Relaxed structures from a DFT study of W on Zr's site in HfZrO4 (Cmmm)

They can include metastable forms and reference structures, such as a clean host or a free molecule. Learned potentials proposed many of the starting structures, and made any amorphous part.

A periodic cell (Hf24O96WZr23, charge -1, atomic moments summing to 2.8 μB), relaxed in r2SCAN:
144
Lattice="-13.71 0 0 -6.855 -6.8707 9.7154 -6.855 6.8707 9.7154" pbc="T T T"
Hf -13.7 0 0.005
O -11.66 0 0.007
O -8.905 -0.001 0.006
Hf -6.865 0 0.005
W -10.283 0 1.619
Zr -3.428 0 1.619
O -15.801 0 3.241
Hf -13.7 0 3.234
O -11.66 0.001 3.232
O -8.905 0 3.232
Hf -6.865 0 3.234
O -4.765 0 3.241
Zr -10.282 0 4.783
Zr -13.713 -3.434 4.858
Zr -6.853 -3.434 4.858
O -10.282 -2.117 4.854
O -3.428 -2.115 4.859
O -13.72 -1.326 4.863
O -6.846 -1.326 4.862
Zr -3.427 0 4.853
O -13.72 1.326 4.863
O -6.846 1.326 4.862
O -10.282 2.117 4.854
O -3.427 2.115 4.859
Zr -13.713 3.434 4.858
Zr -6.853 3.434 4.858
Hf -17.138 -3.433 6.486
O -15.056 -3.436 6.481
O -12.364 -3.435 6.474
Hf -10.282 -3.437 6.468
O -8.201 -3.435 6.474
O -5.509 -3.436 6.48
O -15.789 0 6.478
Hf -13.702 0 6.475
O -11.628 0 6.461
O -8.937 0 6.461
Hf -6.863 0 6.475
O -4.777 0 6.478
Hf -17.138 3.433 6.486
O -15.056 3.436 6.481
O -12.364 3.435 6.474
Hf -10.282 3.438 6.468
O -8.201 3.436 6.474
O -5.509 3.435 6.481
O -13.7 -5.545 8.092
O -6.864 -5.545 8.092
O -17.138 -4.754 8.101
O -10.283 -4.756 8.096
Zr -13.707 -3.437 8.096
Zr -6.857 -3.437 8.096
O -17.138 -2.11 8.097
O -10.283 -2.113 8.09
O -13.707 -1.323 8.097
O -6.858 -1.323 8.097
Zr -17.138 0 8.092
Zr -10.283 0 8.068
O -13.707 1.323 8.097
O -6.858 1.323 8.097
O -17.138 2.111 8.097
O -10.283 2.113 8.09
Zr -13.707 3.437 8.096
Zr -6.857 3.437 8.096
O -17.138 4.753 8.101
O -10.283 4.756 8.095
O -13.7 5.545 8.092
O -6.864 5.545 8.092
O -11.62 -6.871 9.713
Hf -17.138 -3.454 9.729
O -19.226 -3.432 9.714
O -15.049 -3.432 9.713
O -12.362 -3.43 9.715
Hf -10.283 -3.431 9.712
O -8.203 -3.43 9.714
O -18.486 0 9.716
O -15.789 0 9.716
Hf -13.705 0 9.714
O -11.626 0 9.71
O -8.939 0 9.71
Hf -6.86 0 9.715
O -19.226 3.432 9.714
O -15.049 3.433 9.713
O -12.362 3.43 9.714
Hf -10.283 3.431 9.712
O -8.203 3.43 9.714
Hf -17.138 3.455 9.73
O -20.588 -5.543 11.335
O -13.687 -5.543 11.335
O -17.137 -4.753 11.334
O -10.282 -4.752 11.335
Zr -20.565 -3.439 11.335
Zr -13.71 -3.439 11.335
O -17.138 -2.112 11.335
O -10.283 -2.111 11.335
O -20.569 -1.322 11.335
O -13.706 -1.322 11.335
Zr -17.137 0 11.335
Zr -10.282 0 11.335
O -20.569 1.323 11.335
O -13.706 1.322 11.335
O -17.137 2.112 11.335
O -10.282 2.111 11.335
Zr -20.565 3.439 11.335
Zr -13.71 3.439 11.335
O -17.137 4.753 11.335
O -10.283 4.752 11.335
O -20.588 5.543 11.335
O -13.687 5.543 11.335
Hf -17.138 -3.455 12.94
Hf -17.138 3.455 12.94
O -21.913 -3.43 12.955
O -19.226 -3.432 12.957
O -15.049 -3.432 12.956
O -12.362 -3.43 12.956
Hf -10.283 -3.431 12.958
O -22.649 0 12.96
Hf -20.57 0 12.955
O -18.486 0 12.954
O -15.789 0 12.954
Hf -13.705 0 12.955
O -11.626 0 12.96
O -21.913 3.43 12.955
O -19.226 3.432 12.957
O -15.049 3.432 12.956
O -12.362 3.43 12.955
Hf -10.283 3.431 12.958
O -23.993 -2.113 14.58
O -17.137 -2.111 14.573
O -20.568 -1.323 14.573
O -13.707 -1.323 14.573
Zr -23.992 0 14.601
Zr -17.137 0 14.577
O -20.569 1.323 14.573
O -13.707 1.323 14.573
O -23.992 2.113 14.58
O -17.137 2.111 14.573
O -22.647 0 16.209
Hf -20.573 0 16.194
O -18.486 0 16.192
O -15.789 0 16.192
Hf -13.702 0 16.194
O -11.628 0 16.209
Zr -17.138 0 17.817
Zr -23.993 0 17.886
O -15.8 0 19.429

A periodic cell (Hf24O96WZr23, charge +1, atomic moments summing to 1 μB), relaxed in r2SCAN:
144
Lattice="-13.71 0 0 -6.855 -6.8707 9.7154 -6.855 6.8707 9.7154" pbc="T T T"
Hf -6.846 0 0.01
O -4.774 0 -0.001
O -2.081 -0.001 -0.001
Hf -0.009 0 0.01
O -11.601 0.001 0.082
O -8.964 0 0.082
W -10.283 -0.002 1.619
Zr -3.427 0 1.619
O -15.791 -0.001 3.24
Hf -13.719 0 3.229
O -11.601 0 3.156
O -8.964 0 3.156
Hf -6.846 0 3.229
O -4.774 0 3.24
Zr -10.282 -0.001 4.847
Zr -13.709 -3.435 4.858
Zr -6.856 -3.435 4.858
O -17.138 -2.113 4.861
O -10.283 -2.104 4.855
O -13.692 -1.319 4.85
O -6.873 -1.319 4.85
Zr -3.428 0 4.858
O -13.692 1.319 4.851
O -6.873 1.319 4.851
O -17.137 2.113 4.861
O -10.282 2.103 4.855
Zr -13.709 3.435 4.858
Zr -6.856 3.434 4.858
Hf -17.137 -3.442 6.462
O -15.057 -3.431 6.475
O -12.363 -3.441 6.479
Hf -10.283 -3.429 6.492
O -8.202 -3.44 6.479
O -5.508 -3.431 6.475
O -15.791 -0.001 6.478
Hf -13.706 0 6.475
O -11.622 0 6.461
O -8.943 -0.001 6.461
Hf -6.858 0 6.475
O -4.774 0 6.478
Hf -17.137 3.442 6.462
O -15.057 3.431 6.475
O -12.363 3.44 6.479
Hf -10.283 3.429 6.492
O -8.202 3.44 6.479
O -5.508 3.43 6.475
O -13.728 -5.552 8.104
O -6.837 -5.552 8.104
O -17.138 -4.768 8.099
O -10.282 -4.758 8.093
Zr -13.711 -3.436 8.097
Zr -6.853 -3.436 8.097
O -17.138 -2.124 8.109
O -10.283 -2.111 8.095
O -13.712 -1.324 8.095
O -6.853 -1.324 8.095
Zr -17.137 -0.002 8.094
Zr -10.283 0 8.096
O -13.712 1.323 8.095
O -6.854 1.323 8.095
O -17.137 2.122 8.108
O -10.282 2.11 8.095
Zr -13.711 3.436 8.097
Zr -6.854 3.436 8.097
O -17.138 4.767 8.1
O -10.283 4.757 8.093
O -13.728 5.551 8.104
O -6.837 5.551 8.104
O -19.212 -3.454 9.724
O -15.062 -3.454 9.723
Hf -17.137 -3.433 9.691
O -12.364 -3.434 9.711
Hf -10.283 -3.435 9.717
O -8.2 -3.434 9.711
O -18.479 0 9.717
O -15.796 -0.001 9.717
Hf -13.706 0 9.715
O -11.628 0 9.713
O -8.937 0 9.713
Hf -6.859 0 9.715
Hf -17.137 3.429 9.689
O -12.364 3.433 9.711
Hf -10.283 3.434 9.717
O -8.2 3.434 9.711
O -19.212 3.453 9.724
O -15.063 3.454 9.724
O -20.582 -5.547 11.335
O -13.694 -5.547 11.335
O -17.137 -4.921 11.334
O -10.282 -4.758 11.335
Zr -20.573 -3.435 11.335
Zr -13.701 -3.435 11.335
O -17.138 -2.152 11.334
O -10.283 -2.114 11.335
O -20.563 -1.323 11.335
O -13.711 -1.323 11.335
Zr -17.137 -0.001 11.334
Zr -10.283 0 11.335
O -20.564 1.322 11.335
O -13.712 1.322 11.335
O -10.282 2.113 11.335
O -17.137 2.151 11.335
Zr -20.573 3.435 11.335
Zr -13.701 3.435 11.335
O -10.283 4.757 11.335
O -17.138 4.922 11.335
O -20.581 5.547 11.335
O -13.694 5.547 11.335
O -19.212 -3.455 12.946
O -15.062 -3.454 12.946
O -19.212 3.453 12.946
O -15.063 3.454 12.946
O -21.911 -3.434 12.958
Hf -17.137 -3.433 12.979
O -12.364 -3.434 12.958
Hf -10.283 -3.435 12.952
O -22.647 -0.001 12.957
Hf -20.569 0 12.954
O -18.479 0 12.951
O -15.796 -0.001 12.952
Hf -13.706 0 12.954
O -11.628 0 12.957
O -21.911 3.434 12.958
Hf -17.137 3.428 12.981
O -12.364 3.434 12.958
Hf -10.283 3.435 12.952
O -17.138 -2.124 14.56
O -10.283 -2.111 14.575
O -20.563 -1.324 14.575
O -13.712 -1.324 14.575
Zr -17.137 -0.002 14.575
Zr -10.283 0 14.574
O -20.563 1.323 14.575
O -13.712 1.323 14.575
O -17.137 2.122 14.561
O -10.282 2.11 14.574
O -22.652 -0.001 16.209
Hf -20.568 0 16.195
O -18.484 -0.001 16.191
O -15.791 -0.001 16.191
Hf -13.707 0 16.195
O -11.623 0 16.208
Zr -23.992 -0.001 17.823
Zr -17.138 -0.001 17.812

A periodic cell (Hf12O48WZr11, charge +2), relaxed in HSE06:
72
Lattice="6.855 -6.8707 0 -6.855 -6.8707 0 0 0 -9.7154" pbc="T T T"
Hf 0.043 -6.87 -9.707
Hf 6.81 -6.869 -9.709
O -4.698 -6.871 -9.537
O -2.154 -6.871 -9.54
O -0.021 -12.416 -8.1
Zr 0.003 -10.306 -8.101
O 3.428 -9.008 -8.1
O -3.426 -8.816 -8.102
O 0.024 -8.198 -8.1
W -3.427 -6.877 -8.096
Zr 3.425 -6.875 -8.102
O 0.024 -5.544 -8.1
O -3.426 -4.921 -8.102
O 3.428 -4.736 -8.1
Zr 0.001 -3.436 -8.1
O -0.02 -1.326 -8.1
O -4.699 -6.871 -6.665
O -2.153 -6.871 -6.661
O -1.34 -10.294 -6.484
O 1.342 -10.32 -6.483
Hf 3.429 -10.303 -6.466
Hf 0.046 -6.87 -6.492
O 2.102 -6.871 -6.479
O 4.754 -6.872 -6.481
Hf 6.807 -6.869 -6.491
Hf 3.43 -3.454 -6.459
O -1.339 -3.447 -6.483
O 1.344 -3.423 -6.484
O 0.042 -12.422 -4.873
Zr 0.002 -10.306 -4.862
O 3.429 -8.994 -4.869
O -3.426 -8.949 -4.878
O -0.04 -8.19 -4.873
O -0.039 -5.552 -4.872
O -3.425 -4.796 -4.877
O 3.429 -4.753 -4.867
Zr 0.001 -3.436 -4.862
O 0.043 -1.32 -4.873
Zr -3.421 -6.872 -4.84
Zr 3.43 -6.877 -4.849
Hf -3.425 -10.29 -3.24
O -1.337 -10.319 -3.242
O 1.34 -10.293 -3.242
Hf -6.853 -6.87 -3.241
O -4.729 -6.873 -3.243
O -2.121 -6.873 -3.242
Hf 0.005 -6.871 -3.241
O 2.093 -6.874 -3.242
O 4.766 -6.874 -3.242
Hf -3.426 -3.454 -3.241
O -1.336 -3.422 -3.242
O 1.34 -3.449 -3.242
O 0.043 -12.422 -1.611
Zr 0.002 -10.306 -1.621
O 3.43 -8.993 -1.616
O -3.427 -8.948 -1.606
O -0.04 -8.191 -1.611
Zr -3.423 -6.872 -1.639
Zr 3.429 -6.877 -1.632
O -0.039 -5.551 -1.612
O -3.426 -4.797 -1.607
O 3.43 -4.754 -1.618
Zr 0.001 -3.436 -1.621
O 0.044 -1.321 -1.611
O -1.34 -10.294 0
O 1.343 -10.32 -0.001
Hf 3.429 -10.302 -0.018
O 2.101 -6.871 -0.005
O 4.756 -6.872 -0.004
Hf 3.43 -3.455 -0.025
O -1.34 -3.447 -0.001
O 1.344 -3.423 0

A periodic cell (Hf12O48WZr11, charge +1, net moment 1 μB), relaxed in HSE06:
72
Lattice="6.855 -6.8707 0 -6.855 -6.8707 0 0 0 -9.7154" pbc="T T T"
Hf 0.003 -6.871 -9.71
Hf -0.001 -0.001 -9.709
O -4.723 -6.871 -9.644
O -2.128 -6.871 -9.644
O -0.015 -12.411 -8.1
Zr 0.002 -10.307 -8.099
O 3.429 -9.019 -8.1
O -3.426 -8.809 -8.1
O 0.017 -8.202 -8.1
W -3.427 -6.875 -8.099
Zr 3.429 -6.874 -8.1
O 0.018 -5.541 -8.1
O -3.426 -4.933 -8.1
O 3.429 -4.725 -8.1
Zr 0.002 -3.436 -8.099
O -0.014 -1.332 -8.1
O -4.723 -6.871 -6.556
O -2.128 -6.871 -6.555
O -1.34 -10.286 -6.484
O 1.343 -10.328 -6.484
Hf 0.004 -6.871 -6.49
O 2.098 -6.872 -6.484
O 4.76 -6.872 -6.484
O -1.34 -3.457 -6.484
Hf -3.426 -3.438 -6.46
O 1.343 -3.416 -6.485
Hf 3.429 -3.441 -6.458
Hf -0.001 -0.001 -6.49
O 0.019 -12.416 -4.868
Zr 0.002 -10.307 -4.861
O -3.426 -8.964 -4.864
O 3.429 -8.993 -4.876
O -0.017 -8.198 -4.868
Zr -3.426 -6.873 -4.857
Zr 3.429 -6.874 -4.861
O -0.016 -5.545 -4.868
O -3.426 -4.78 -4.863
O 3.429 -4.752 -4.875
Zr 0.002 -3.436 -4.861
O 0.02 -1.327 -4.869
Hf -3.426 -10.294 -3.242
O -1.335 -10.316 -3.242
O 1.338 -10.298 -3.242
Hf -6.851 -6.872 -3.243
O -4.752 -6.872 -3.242
O -2.1 -6.872 -3.242
Hf 0 -6.872 -3.242
O 2.099 -6.873 -3.242
O 4.76 -6.873 -3.242
Hf -3.426 -3.45 -3.242
O -1.335 -3.427 -3.242
O 1.338 -3.445 -3.242
O 0.019 -12.416 -1.616
Zr 0.001 -10.307 -1.623
O -3.426 -8.965 -1.62
O 3.429 -8.993 -1.608
O -0.017 -8.198 -1.616
Zr -3.426 -6.873 -1.626
Zr 3.429 -6.874 -1.623
O -0.016 -5.545 -1.616
O -3.426 -4.78 -1.621
O 3.43 -4.752 -1.609
Zr 0.002 -3.436 -1.623
O 0.02 -1.327 -1.615
O -1.34 -10.287 0.001
O 1.343 -10.328 0
O 2.098 -6.872 0
O 4.76 -6.872 0
O -1.339 -3.457 0
Hf -3.426 -3.438 -0.024
O 1.343 -3.416 0.001
Hf 3.429 -3.441 -0.025

A periodic cell (Hf12O48WZr11, net moment 2 μB), relaxed in HSE06:
72
Lattice="6.855 -6.8707 0 -6.855 -6.8707 0 0 0 -9.7154" pbc="T T T"
O -2.121 -6.872 -9.651
Hf -0.003 -6.872 -9.706
O -0.012 -12.411 -8.103
Zr 0.002 -10.307 -8.101
O 3.429 -8.999 -8.1
O -3.426 -8.91 -8.1
O 0.015 -8.204 -8.096
W -3.425 -6.872 -8.1
Zr 3.429 -6.872 -8.101
O 0.015 -5.54 -8.097
O -3.426 -4.835 -8.1
O 3.429 -4.745 -8.1
Zr 0.001 -3.437 -8.1
O -0.011 -1.333 -8.103
Hf -3.423 -10.292 -6.483
O -1.33 -10.299 -6.478
O 1.338 -10.318 -6.484
Hf -6.848 -6.872 -6.494
O -4.731 -6.872 -6.548
O -2.082 -6.872 -6.476
Hf -0.01 -6.872 -6.481
O 2.102 -6.872 -6.482
O 4.764 -6.872 -6.483
Hf -3.424 -3.452 -6.483
O -1.331 -3.446 -6.478
O 1.339 -3.426 -6.484
O 0.021 -12.416 -4.871
Zr 0.007 -10.306 -4.86
O -3.437 -8.974 -4.859
O 3.432 -8.987 -4.872
O 0.004 -8.203 -4.857
Zr -3.4 -6.871 -4.874
Zr 3.424 -6.872 -4.86
O 0.004 -5.541 -4.857
O -3.438 -4.77 -4.86
O 3.432 -4.758 -4.872
Zr 0.006 -3.439 -4.862
O 0.021 -1.329 -4.87
O -1.333 -10.313 -3.247
O 1.336 -10.302 -3.237
Hf -6.846 -6.872 -3.246
O -4.758 -6.872 -3.239
O -2.093 -6.872 -3.245
Hf -0.006 -6.872 -3.237
O 2.095 -6.872 -3.239
O 4.764 -6.872 -3.244
Hf -3.426 -3.433 -3.241
O -1.333 -3.431 -3.247
O 1.336 -3.442 -3.237
Hf 3.429 -3.441 -3.241
O 0 -12.411 -1.627
Zr -0.003 -10.309 -1.622
O -3.415 -8.973 -1.625
O 3.426 -8.986 -1.612
O -0.018 -8.199 -1.613
Zr -3.452 -6.871 -1.61
Zr 3.433 -6.872 -1.622
O -0.018 -5.545 -1.613
O -3.414 -4.77 -1.624
O 3.426 -4.758 -1.612
Zr -0.004 -3.436 -1.622
O 0 -1.333 -1.627
Hf -3.428 -10.292 -0.003
O -1.336 -10.297 -0.001
O 1.334 -10.317 -0.006
Hf -6.841 -6.872 -0.005
O -4.769 -6.872 -0.008
O 2.092 -6.872 -0.002
O 4.758 -6.872 -0.003
Hf -3.428 -3.452 -0.002
O -1.336 -3.447 0
O 1.334 -3.427 -0.006

A periodic cell (Hf12O48WZr11, charge -1, net moment 3 μB), relaxed in HSE06:
72
Lattice="6.855 -6.8707 0 -6.855 -6.8707 0 0 0 -9.7154" pbc="T T T"
Hf -3.425 -10.286 -9.71
Hf -3.426 -3.459 -9.71
O -0.013 -12.409 -8.1
Zr 0.002 -10.307 -8.101
O -3.426 -8.991 -8.1
O 3.429 -8.983 -8.1
O 0.016 -8.205 -8.1
W -3.426 -6.872 -8.1
Zr 3.429 -6.872 -8.101
O 0.016 -5.539 -8.1
O -3.426 -4.753 -8.1
O 3.429 -4.762 -8.1
Zr 0.001 -3.437 -8.1
O -0.012 -1.335 -8.1
Hf -3.426 -10.285 -6.49
O -1.328 -10.305 -6.479
O 1.331 -10.31 -6.478
Hf -6.833 -6.872 -6.483
O -4.785 -6.872 -6.456
O -2.067 -6.872 -6.457
Hf -0.018 -6.872 -6.483
O 2.098 -6.872 -6.48
O 4.76 -6.872 -6.481
Hf -3.426 -3.459 -6.49
O -1.328 -3.439 -6.478
O 1.331 -3.434 -6.478
O -0.007 -12.409 -4.858
Zr 0.001 -10.307 -4.86
O -3.425 -8.982 -4.858
O 3.43 -8.979 -4.861
O 0.008 -8.205 -4.858
Zr -3.425 -6.872 -4.892
Zr 3.43 -6.872 -4.863
O 0.008 -5.539 -4.858
O -3.426 -4.762 -4.858
O 3.43 -4.765 -4.861
Zr 0 -3.437 -4.86
O -0.006 -1.335 -4.858
O -1.332 -10.304 -3.241
O 1.336 -10.311 -3.242
Hf 3.429 -10.299 -3.241
Hf -6.839 -6.872 -3.242
O -4.766 -6.872 -3.242
O -2.086 -6.872 -3.242
Hf -0.013 -6.872 -3.24
O 2.094 -6.872 -3.243
O 4.764 -6.872 -3.241
O -1.333 -3.44 -3.241
O 1.336 -3.433 -3.243
Hf 3.429 -3.446 -3.241
O -0.005 -12.409 -1.626
Zr 0.003 -10.307 -1.623
O -3.426 -8.982 -1.626
O 3.428 -8.978 -1.623
O 0.009 -8.206 -1.626
Zr -3.426 -6.872 -1.592
Zr 3.428 -6.872 -1.62
O 0.009 -5.538 -1.625
O -3.426 -4.762 -1.626
O 3.428 -4.766 -1.623
Zr 0.002 -3.437 -1.623
O -0.005 -1.335 -1.626
O -1.328 -10.305 -0.006
O 1.332 -10.31 -0.006
Hf -6.833 -6.872 -0.002
O -4.784 -6.872 -0.027
O -2.067 -6.872 -0.028
Hf -0.019 -6.872 -0.002
O 2.097 -6.872 -0.003
O 4.761 -6.872 -0.004
O -1.328 -3.439 -0.006
O 1.332 -3.434 -0.006

A periodic cell (Hf12O48WZr11, charge -2, net moment 2 μB), relaxed in HSE06:
72
Lattice="6.855 -6.8707 0 -6.855 -6.8707 0 0 0 -9.7154" pbc="T T T"
O 1.346 -10.359 -9.69
Hf -6.788 -6.901 -9.684
O -4.756 -6.942 -9.672
O -2.074 -6.941 -9.673
Hf -0.041 -6.902 -9.681
O 2.107 -6.918 -9.7
O 4.775 -6.919 -9.7
Hf -3.414 -3.558 -9.667
Hf 3.442 -3.554 -9.71
O -1.318 -3.489 -9.691
O 1.336 -3.49 -9.714
O -3.409 -9.03 -8.265
O -0.067 -12.428 -8.09
Zr 0.008 -10.336 -8.081
O 3.442 -9.038 -8.084
O 0.032 -8.237 -8.074
Zr 3.441 -6.891 -8.087
O 0.094 -5.557 -8.088
Zr 0.02 -3.465 -8.081
O -0.004 -1.364 -8.074
O -3.414 -4.828 -8.049
O 3.44 -4.792 -8.044
W -3.416 -6.986 -7.936
O -1.329 -10.258 -6.465
O 1.333 -10.35 -6.457
Hf -3.414 -10.097 -6.507
Hf 0.046 -6.885 -6.454
O 2.13 -6.928 -6.46
O 4.753 -6.925 -6.46
Hf 6.836 -6.884 -6.457
O -4.889 -6.688 -6.453
O -1.94 -6.701 -6.454
Hf -3.414 -3.499 -6.456
O -1.305 -3.479 -6.457
O 1.356 -3.386 -6.464
Zr -3.415 -6.971 -5.025
O 3.442 -4.785 -4.894
O -0.063 -12.43 -4.821
Zr 0.005 -10.334 -4.842
O 3.442 -9.022 -4.829
O 0.014 -8.234 -4.835
Zr 3.441 -6.877 -4.835
O 0.087 -5.558 -4.823
O -3.411 -4.802 -4.841
Zr 0.019 -3.463 -4.841
O 0.013 -1.362 -4.837
O -3.409 -9.02 -4.731
O -1.314 -10.351 -3.211
O 1.344 -10.352 -3.23
Hf -6.798 -6.901 -3.214
O -4.763 -6.922 -3.208
O -2.064 -6.921 -3.206
Hf -0.03 -6.9 -3.215
O 2.106 -6.924 -3.218
O 4.776 -6.924 -3.218
Hf 3.44 -3.553 -3.233
Hf -3.414 -3.517 -3.233
O -1.317 -3.481 -3.228
O 1.341 -3.48 -3.213
O 0.027 -12.444 -1.596
Zr 0.02 -10.339 -1.6
O -3.414 -9.068 -1.617
O 3.441 -9.062 -1.591
O 0.032 -8.241 -1.596
Zr -3.415 -6.975 -1.588
Zr 3.441 -6.981 -1.6
O 0.002 -5.574 -1.595
O 3.441 -4.866 -1.625
O -3.415 -4.835 -1.599
Zr 0.011 -3.469 -1.601
O -0.005 -1.372 -1.596
O -1.309 -10.363 0

A periodic cell (Hf12O48WZr11, charge +2), relaxed in DD-RSH-CAM:
72
Lattice="6.855 -6.8707 0 -6.855 -6.8707 0 0 0 -9.7154" pbc="T T T"
Hf 0.047 -6.87 -9.705
Hf 6.806 -6.869 -9.707
O -4.688 -6.871 -9.529
O -2.164 -6.871 -9.533
O -0.023 -12.418 -8.1
Zr 0.003 -10.306 -8.101
O 3.428 -9.015 -8.1
O -3.426 -8.806 -8.102
O 0.025 -8.196 -8.1
W -3.427 -6.877 -8.096
Zr 3.425 -6.875 -8.102
O 0.026 -5.547 -8.1
O -3.426 -4.93 -8.102
O 3.428 -4.728 -8.099
Zr 0.001 -3.436 -8.1
O -0.021 -1.325 -8.1
O -4.689 -6.871 -6.672
O -2.163 -6.872 -6.669
O -1.336 -10.294 -6.484
O 1.338 -10.321 -6.483
Hf 0.05 -6.87 -6.494
O 2.107 -6.871 -6.48
O 4.749 -6.872 -6.481
Hf 6.803 -6.87 -6.493
Hf -3.426 -3.436 -6.465
O -1.335 -3.448 -6.483
O 1.34 -3.422 -6.484
Hf 3.43 -3.45 -6.458
O 0.039 -12.426 -4.874
Zr 0.002 -10.306 -4.861
O 3.429 -8.998 -4.87
O -3.426 -8.948 -4.877
O -0.037 -8.187 -4.875
Zr 3.43 -6.877 -4.85
O -0.036 -5.555 -4.874
O -3.425 -4.797 -4.876
O 3.429 -4.748 -4.868
Zr 0.001 -3.436 -4.862
O 0.04 -1.316 -4.874
Zr -3.421 -6.872 -4.837
Hf -3.425 -10.291 -3.24
O -1.332 -10.317 -3.242
O 1.335 -10.295 -3.242
O -4.726 -6.873 -3.243
O -2.124 -6.873 -3.242
Hf 0.008 -6.871 -3.241
O 2.099 -6.874 -3.242
O 4.76 -6.874 -3.242
Hf -3.426 -3.454 -3.241
O -1.331 -3.424 -3.242
O 1.335 -3.447 -3.242
Hf -0.001 0 -3.241
O 0.04 -12.425 -1.61
Zr 0.002 -10.306 -1.622
O 3.43 -8.997 -1.615
O -3.427 -8.948 -1.607
O -0.037 -8.188 -1.61
Zr -3.423 -6.871 -1.643
Zr 3.429 -6.877 -1.631
O -0.037 -5.555 -1.611
O -3.426 -4.797 -1.608
O 3.43 -4.749 -1.616
Zr 0.001 -3.437 -1.621
O 0.041 -1.317 -1.609
O -1.336 -10.293 0
O 1.339 -10.321 -0.001
O 2.106 -6.871 -0.004
O 4.75 -6.872 -0.003
Hf 3.43 -3.451 -0.026
Hf -3.426 -3.435 -0.019
O -1.335 -3.448 -0.001
O 1.34 -3.422 0

A periodic cell (Hf12O48WZr11, charge +1, net moment 1 μB), relaxed in DD-RSH-CAM:
72
Lattice="6.855 -6.8707 0 -6.855 -6.8707 0 0 0 -9.7154" pbc="T T T"
Hf 0.003 -6.871 -9.709
Hf -0.001 -0.001 -9.709
O -4.718 -6.871 -9.641
O -2.134 -6.871 -9.642
O -0.016 -12.414 -8.1
Zr 0.002 -10.307 -8.1
O 3.429 -9.027 -8.1
O -3.426 -8.805 -8.1
O 0.018 -8.2 -8.1
W -3.426 -6.874 -8.099
Zr 3.429 -6.874 -8.1
O 0.019 -5.543 -8.1
O -3.426 -4.936 -8.1
O 3.429 -4.717 -8.1
Zr 0.002 -3.436 -8.1
O -0.015 -1.329 -8.1
O -4.718 -6.871 -6.559
O -2.134 -6.871 -6.558
O -1.335 -10.288 -6.485
O 1.338 -10.327 -6.485
Hf 0.004 -6.871 -6.49
O 2.102 -6.872 -6.484
O 4.756 -6.872 -6.484
O -1.335 -3.456 -6.485
Hf -3.426 -3.441 -6.458
O 1.339 -3.417 -6.485
Hf 3.429 -3.437 -6.456
Hf 0 -0.001 -6.49
O 0.019 -12.419 -4.867
Zr 0.002 -10.307 -4.862
O -3.426 -8.967 -4.859
O 3.429 -8.996 -4.877
O -0.016 -8.195 -4.868
Zr -3.425 -6.872 -4.866
Zr 3.429 -6.874 -4.862
O -0.015 -5.548 -4.867
O -3.426 -4.777 -4.859
O 3.429 -4.749 -4.877
Zr 0.002 -3.437 -4.862
O 0.019 -1.324 -4.868
Hf -3.426 -10.297 -3.242
O -1.329 -10.316 -3.242
O 1.332 -10.298 -3.242
Hf -6.85 -6.872 -3.242
O -4.742 -6.872 -3.242
O -2.11 -6.872 -3.242
Hf -0.001 -6.872 -3.242
O 2.103 -6.873 -3.242
O 4.755 -6.873 -3.242
Hf -3.426 -3.446 -3.242
O -1.329 -3.427 -3.242
O 1.333 -3.446 -3.242
O 0.019 -12.419 -1.617
Zr 0.002 -10.307 -1.621
O -3.426 -8.967 -1.625
O 3.429 -8.996 -1.607
O -0.016 -8.195 -1.616
Zr -3.426 -6.872 -1.617
Zr 3.429 -6.874 -1.621
O -0.016 -5.548 -1.617
O -3.426 -4.777 -1.625
O 3.429 -4.749 -1.607
Zr 0.002 -3.436 -1.621
O 0.019 -1.325 -1.616
O -1.336 -10.288 0.001
O 1.339 -10.327 0.001
O 2.103 -6.872 0
O 4.756 -6.872 0
O -1.335 -3.456 0.001
Hf -3.426 -3.441 -0.026
O 1.339 -3.417 0.001
Hf 3.429 -3.437 -0.028

A periodic cell (Hf12O48WZr11, net moment 2 μB), relaxed in DD-RSH-CAM:
72
Lattice="6.855 -6.8707 0 -6.855 -6.8707 0 0 0 -9.7154" pbc="T T T"
O -2.129 -6.872 -9.655
Hf -0.006 -6.872 -9.705
O -0.01 -12.414 -8.103
Zr 0.002 -10.307 -8.101
O 3.429 -9.002 -8.1
O -3.426 -8.913 -8.1
O 0.013 -8.202 -8.096
W -3.425 -6.872 -8.1
Zr 3.429 -6.872 -8.101
O 0.013 -5.542 -8.096
O -3.426 -4.832 -8.1
O 3.429 -4.742 -8.1
Zr 0.001 -3.437 -8.1
O -0.01 -1.33 -8.103
Hf -3.423 -10.29 -6.483
O -1.325 -10.299 -6.478
O 1.333 -10.318 -6.483
Hf -6.846 -6.872 -6.495
O -4.723 -6.873 -6.544
O -2.088 -6.872 -6.468
Hf -0.012 -6.872 -6.481
O 2.106 -6.872 -6.482
O 4.76 -6.872 -6.483
Hf -3.424 -3.453 -6.483
O -1.326 -3.446 -6.478
O 1.334 -3.426 -6.483
O 0.019 -12.419 -4.871
Zr 0.007 -10.306 -4.86
O -3.435 -8.976 -4.859
O 3.432 -8.99 -4.872
O 0.004 -8.201 -4.857
Zr -3.4 -6.871 -4.87
Zr 3.425 -6.872 -4.861
O 0.004 -5.544 -4.857
O -3.436 -4.767 -4.859
O 3.432 -4.755 -4.872
Zr 0.006 -3.438 -4.862
O 0.019 -1.326 -4.87
O -1.329 -10.312 -3.246
O 1.332 -10.302 -3.237
Hf -6.847 -6.872 -3.245
O -4.756 -6.872 -3.239
O -2.095 -6.872 -3.245
Hf -0.004 -6.872 -3.237
O 2.101 -6.872 -3.239
O 4.757 -6.872 -3.244
Hf -3.426 -3.433 -3.241
O -1.328 -3.432 -3.247
O 1.331 -3.442 -3.237
Hf 3.429 -3.441 -3.241
O -0.001 -12.413 -1.627
Zr -0.003 -10.308 -1.622
O -3.416 -8.975 -1.625
O 3.427 -8.989 -1.612
O -0.017 -8.196 -1.613
Zr -3.451 -6.871 -1.614
Zr 3.433 -6.872 -1.621
O -0.016 -5.548 -1.613
O -3.416 -4.768 -1.625
O 3.426 -4.755 -1.612
Zr -0.003 -3.436 -1.622
O -0.001 -1.331 -1.627
Hf -3.428 -10.291 -0.003
O -1.331 -10.297 -0.001
O 1.33 -10.317 -0.006
Hf -6.84 -6.872 -0.005
O -4.763 -6.872 -0.015
O 2.096 -6.872 -0.001
O 4.754 -6.872 -0.003
Hf -3.428 -3.453 -0.002
O -1.331 -3.447 -0.001
O 1.329 -3.427 -0.006
